VNiGa (I4mm)

VNiGa was derived from VRuGa (I4mm) by replacing Ru by Ni.

Method
The geometry is from r2SCAN (500 eV cutoff) under symmetry constraints. Values from the hybrid HSE06 follow a separate relaxation.

Computing times, on virtual CPUs of a shared Intel Xeon server
Method | k-points | One run
r2SCAN | 13×13×13 | 51 s on 1 CPU
r2SCAN+rVV10 | 13×13×13 | 47 s on 1 CPU
HSE03 | 11×11×11 | 1.7 min on 4 CPUs
HSE06 | 11×11×11 | 94 s on 4 CPUs
One run is the wall time to compute the 3-atom cell from scratch, at fixed geometry with those k-points, plus any analysis of its bands, orbitals and charges, which differs between methods.

The cell's proportions changed by 31% as it relaxed. The properties listed below are for a state with no moment on Ni. The plasma energy is the unscreened one, from the bands' slopes on the Fermi surface, which was sampled on a fine grid of its own, and not on the k-mesh. It is not the plasmon's energy, which is shifted by transitions between bands. Among metals that have been measured, Drude fits to optical data mostly come within 10% of such values for simple and noble metals. They are up to about 40% lower for transition metals and their compounds, and lower still for strongly correlated ones. The mean over directions is a root mean square. The resistivity is only the part that phonons cause in a perfect, ordered crystal, by the Boltzmann equation with harmonic phonons and no thermal expansion. In tests, half of 74 compounds measured 1.1 to 2 times r2SCAN's value, or 1.2 to 2.1 times PBEsol's, in part from their defects. A quarter measured more, carbides often several times as much, and a few about a third less than was computed. The mean over directions is the inverse of the mean conductivity, and is near a polycrystal's value. HSE06 tends to make a metal's bands too wide and its moments too large, so a GGA is often nearer to measurement.

Structure
Tetragonal, I4mm (No. 107), with a = 2.676 Å, c = 10.382 Å
V 2a (0, 0, 0.9987)
Ga 2a (0, 0, 0.3180)
Ni 2a (0, 0, 0.6620)

Stability
At 0 K, r2SCAN finds no imaginary vibration in a supercell of 375 atoms.

Properties
Formation energy (eV/atom): r2SCAN gives −0.279, HSE06 gives −0.284
Volume per atom (Å³): r2SCAN gives 12.39, HSE06 gives 12.34
Resistivity from phonons at 300 K (mean over directions), in μΩ cm: r2SCAN gives 22.7
Drude plasma energy (mean over directions), in eV: r2SCAN gives 3.95

It has no band gap in r2SCAN, and the states at the Fermi level are mainly V d and Ni d. It has none in HSE03 or HSE06 either.